Relaxed structures: BaSr2O

In BaSr2O, one Sr atom in 16 was replaced by K, La or Hf. All runs used one cell of 32 atoms, in which the atoms and the lattice relaxed.

BaSr2O (Fd-3m), relaxed in HISS:
{"group": "Fd-3m", "origin": 2, "cell": {"a": 11.125}, "sites": [["Ba", "8a", 0.125, 0.125, 0.125], ["O", "8b", 0.125, 0.125, 0.625], ["Sr", "16d", 0, 0, 0.5]]}

BaSr2O (Fd-3m), relaxed in HSE06:
{"group": "Fd-3m", "origin": 2, "cell": {"a": 11.125}, "sites": [["Ba", "8a", 0.125, 0.125, 0.125], ["O", "8b", 0.125, 0.125, 0.625], ["Sr", "16d", 0, 0, 0.5]]}

K substituting for Sr in BaSr2O (Fd-3m), 1 in 16, spin-polarized, relaxed in PBEsol (doubtful):
{"group": "R-3m", "cell": {"a": 15.59, "c": 18.892}, "sites": [["Ba", "6c", 0, 0, 0.1289], ["Ba", "18h", 0.0041, 0.5021, 0.8761], ["K", "3b", 0, 0, 0.5], ["O", "6c", 0, 0, 0.3596], ["O", "18h", 0.0018, 0.5009, 0.6253], ["Sr", "9d", 0, 0.5, 0.5], ["Sr", "18f", 0, 0.2491, 0], ["Sr", "18h", 0.0839, 0.1679, 0.666]]}

K substituting for Sr in BaSr2O (Fd-3m), 1 in 16, spin-polarized, relaxed in r2SCAN+rVV10:
{"group": "R-3m", "cell": {"a": 15.979, "c": 18.747}, "sites": [["Ba", "6c", 0, 0, 0.136], ["Ba", "18h", 0.0017, 0.5008, 0.8763], ["K", "3b", 0, 0, 0.5], ["O", "6c", 0, 0, 0.3558], ["O", "18h", 0.0019, 0.501, 0.6281], ["Sr", "9d", 0, 0.5, 0.5], ["Sr", "18f", 0, 0.2486, 0], ["Sr", "18h", 0.0835, 0.1671, 0.6671]]}

La substituting for Sr in BaSr2O (Fd-3m), 1 in 16, spin-polarized, relaxed in r2SCAN:
{"group": "R-3m", "cell": {"a": 15.909, "c": 19.042}, "sites": [["Ba", "6c", 0, 0, 0.1298], ["Ba", "18h", 0.003, 0.5015, 0.1243], ["La", "3b", 0, 0, 0.5], ["O", "6c", 0, 0, 0.3812], ["O", "18h", 0.0006, 0.5003, 0.3729], ["Sr", "9d", 0, 0.5, 0.5], ["Sr", "18f", 0, 0.249, 0], ["Sr", "18h", 0.0839, 0.1679, 0.6669]]}

La substituting for Sr in BaSr2O (Fd-3m), 1 in 16, spin-polarized, relaxed in PBEsol (doubtful):
{"group": "R-3m", "cell": {"a": 15.466, "c": 19.03}, "sites": [["Ba", "6c", 0, 0, 0.1242], ["Ba", "18h", 0.0042, 0.5021, 0.1258], ["La", "3b", 0, 0, 0.5], ["O", "6c", 0, 0, 0.3826], ["O", "18h", 0.0007, 0.5003, 0.3752], ["Sr", "9d", 0, 0.5, 0.5], ["Sr", "18f", 0, 0.2503, 0], ["Sr", "18h", 0.0838, 0.1675, 0.6674]]}

La substituting for Sr in BaSr2O (Fd-3m), 1 in 16, spin-polarized, relaxed in r2SCAN+rVV10 (doubtful):
{"group": "R-3m", "cell": {"a": 15.842, "c": 18.958}, "sites": [["Ba", "6c", 0, 0, 0.1293], ["Ba", "18h", 0.0033, 0.5017, 0.1243], ["La", "3b", 0, 0, 0.5], ["O", "6c", 0, 0, 0.3808], ["O", "18h", 0.0007, 0.5003, 0.3728], ["Sr", "9d", 0, 0.5, 0.5], ["Sr", "18f", 0, 0.2491, 0], ["Sr", "18h", 0.0838, 0.1677, 0.6671]]}

Hf substituting for Sr in BaSr2O (Fd-3m), 1 in 16, spin-polarized, relaxed in r2SCAN:
{"group": "R-3m", "cell": {"a": 15.653, "c": 19.126}, "sites": [["Ba", "6c", 0, 0, 0.124], ["Ba", "18h", 0.0111, 0.5055, 0.1251], ["Hf", "3b", 0, 0, 0.5], ["O", "6c", 0, 0, 0.3955], ["O", "18h", 0.0032, 0.5016, 0.3739], ["Sr", "9d", 0, 0.5, 0.5], ["Sr", "18f", 0, 0.2493, 0], ["Sr", "18h", 0.0839, 0.1677, 0.6613]]}

Hf substituting for Sr in BaSr2O (Fd-3m), 1 in 16, spin-polarized, relaxed in PBEsol:
{"group": "R-3m", "cell": {"a": 15.409, "c": 18.747}, "sites": [["Ba", "6c", 0, 0, 0.1265], ["Ba", "18h", 0.0093, 0.5046, 0.1256], ["Hf", "3b", 0, 0, 0.5], ["O", "6c", 0, 0, 0.3943], ["O", "18h", 0.0033, 0.5017, 0.3735], ["Sr", "9d", 0, 0.5, 0.5], ["Sr", "18f", 0, 0.2508, 0], ["Sr", "18h", 0.0837, 0.1674, 0.6616]]}

Hf substituting for Sr in BaSr2O (Fd-3m), 1 in 16, spin-polarized, relaxed in r2SCAN+rVV10 (doubtful):
{"group": "R-3m", "cell": {"a": 15.58, "c": 19.055}, "sites": [["Ba", "6c", 0, 0, 0.1238], ["Ba", "18h", 0.0115, 0.5058, 0.1252], ["Hf", "3b", 0, 0, 0.5], ["O", "6c", 0, 0, 0.3952], ["O", "18h", 0.0033, 0.5017, 0.374], ["Sr", "9d", 0, 0.5, 0.5], ["Sr", "18f", 0, 0.2494, 0], ["Sr", "18h", 0.0837, 0.1675, 0.6615]]}
